Crystal record: ScInP2 (P4/mmm)

ScInP2 was modelled from ScN (Fm-3m) by replacing 50% of the Sc by In in an ordered pattern, then replacing N by P.

Structure relaxed by r2SCAN in our DFT code. Relaxed separately: PBEsol (our DFT code) and the machine-learned potential MACE-MPA-0.

Computing times, on virtual CPUs of a shared Intel Xeon (Granite Rapids) server
Method | k-points | One run
r2SCAN (our DFT code) | 10×10×7 | 34 s on 1 CPU
r2SCAN (VASP) | 10×10×7 | not given
PBEsol (our DFT code) | 10×10×7 | 25 s on 1 CPU
SCAN (VASP) | 10×10×7 | not given
HSE06 (VASP) | 5×5×4 | not given
MACE-MPA-0 | n/a | under 1 s on 1 CPU
One run is the wall time to compute the 4-atom cell from scratch, at fixed geometry with those k-points, plus any analysis of its bands, orbitals and charges, which differs between methods.

A machine-learned potential finds that this structure, once disturbed, distorts and gains at least 8 meV per atom. The formation energy's elemental references include orthorhombic P. The density of states is a broadened average over interpolated bands, and can be 20% or more from the value at the Fermi level itself.

Property | Method and value
Formation energy (eV/atom) | r2SCAN gives −0.817, PBEsol gives −0.687, MACE-MPA-0 gives −0.647
Volume per atom (Å³) | r2SCAN gives 20.04, PBEsol gives 19.52, MACE-MPA-0 gives 20.29
Bulk modulus (GPa) | r2SCAN gives 93, PBEsol gives 93, MACE-MPA-0 gives 89
Density of states at E_F (states/eV per atom) | r2SCAN gives 0.29, PBEsol gives 0.33
Shear modulus (GPa) | r2SCAN gives 48, PBEsol gives 43, MACE-MPA-0 gives 38
Debye temperature from elasticity (K) | r2SCAN gives 394, PBEsol gives 372, MACE-MPA-0 gives 352
Highest phonon at Γ (cm⁻¹) | PBEsol gives 270, MACE-MPA-0 gives 231

It has no band gap in r2SCAN, and the states at the Fermi level are mainly P p.

At 0 K, PBEsol finds no imaginary vibration at the zone centre, though MACE-MPA-0 finds a vibration that is very soft or unstable.

The crystal is tetragonal (P4/mmm). Its primitive cell in JSON:
{"lattice_angstrom": [[0.0, -2.6927, -2.6927], [0.0, 2.6927, -2.6927], [5.5272, 0.0, 0.0]], "species": ["P", "P", "Sc", "In"], "fractional": [[0.0, 0.0, 0.5], [0.5, 0.5, 0.0], [0.0, 0.0, 0.0], [0.5, 0.5, 0.5]]}